Crystal record: Hf3Sc3Ru4Ga2 (I4/mmm)

This crystal was built from Sc3Ru2Ga (P4/mmm) by replacing 50% of the Sc by Hf in an ordered pattern.

Method
Our DFT code relaxed the cell in r2SCAN, with our DFT code's soft PAW datasets, plane waves to 500 eV, Gaussian smearing of 0.1 eV. A copy was also relaxed with the hybrid HSE06 (our DFT code), PBEsol (our DFT code) and the machine-learned potential PET-OMat-S.

Computing times, on virtual CPUs of a shared AMD EPYC server
Method | k-points | One run
r2SCAN (our DFT code) | 6×6×6 | 95 s on 1 CPU
r2SCAN (VASP) | 6×6×6 | not given
PBEsol (our DFT code) | 6×6×6 | 42 s on 1 CPU
OFR2 (VASP) | 6×6×6 | not given
r2SCAN+D3(BJ) (our DFT code) | 6×6×6 | 42 s on 1 CPU
HSE06 (our DFT code) | 6×6×6 | 47 s on 12 CPUs
HSE12s (our DFT code) | 6×6×6 | 49 s on 12 CPUs
PET-OMat-S | n/a | under 1 s on 1 CPU
One run is the wall time to compute the 12-atom cell from scratch, at fixed geometry with those k-points, plus any analysis of its bands, orbitals and charges, which differs between methods.

HSE06 tends to make a metal's bands too wide and its moments too large, so a GGA is often nearer to measurement. The density of states is a broadened average over interpolated bands, and can be 20% or more from the value at the Fermi level itself.

Structure
{"space_group": "I4/mmm (No. 139)", "abc_angstrom": [4.612, 4.612, 19.397], "angles": [90, 90, 90], "sites": [["Hf", "2a", 0, 0, 0], ["Sc", "2b", 0, 0, 0.5], ["Sc", "4e", 0, 0, 0.1634], ["Hf", "4e", 0, 0, 0.3397], ["Ga", "4d", 0, 0.5, 0.25], ["Ru", "8g", 0, 0.5, 0.0839]]}

Properties
Property | r2SCAN | HSE06 | PBEsol | PET-OMat-S
Formation energy (eV/atom) | −0.744 | −0.846 | −0.669 | −0.661
Volume per atom (Å³) | 17.19 | 17.20 | 16.80 | 17.48
Bulk modulus (GPa) | n/a | 151 | 150 | 131
Density of states within 0.4 eV of E_F (states/eV per atom) | 0.28 | 0.20 | 0.33 | n/a
Shear modulus (GPa) | n/a | 93 | 77 | 72
Debye temperature from elasticity (K) | n/a | 395 | 360 | 349

It has no band gap in r2SCAN. It has none in HSE06 or HSE12s either.

Stability
At 0 K, r2SCAN finds no imaginary vibration at the zone centre. Its r2SCAN energy of mixing from Sc3Ru2Ga and Hf3Ru2Ga in the P4/mmm structure is −63 meV/atom.